Relaxed structures: SnS2

In SnS2, every S atom was replaced by O, Se or Te. Each began in the structure of SnS2, and the atoms and the lattice relaxed within its symmetry.

SnSe2 (P63mc), relaxed in r2SCAN+D3(BJ) (VASP):
{"group": "P6_3mc", "cell": {"a": 3.826, "c": 12.438}, "sites": [["Se", "2a", 0, 0, 0.4983], ["Se", "2b", "1/3", "2/3", 0.2516], ["Sn", "2b", "1/3", "2/3", 0.6251]]}

SnSe2 (P63mc), held on the lattice of SnS2, relaxed in r2SCAN+D3(BJ) (VASP):
{"group": "P6_3mc", "cell": {"a": 3.658, "c": 11.89}, "sites": [["Se", "2a", 0, 0, 0.4894], ["Se", "2b", "1/3", "2/3", 0.2605], ["Sn", "2b", "1/3", "2/3", 0.6251]]}
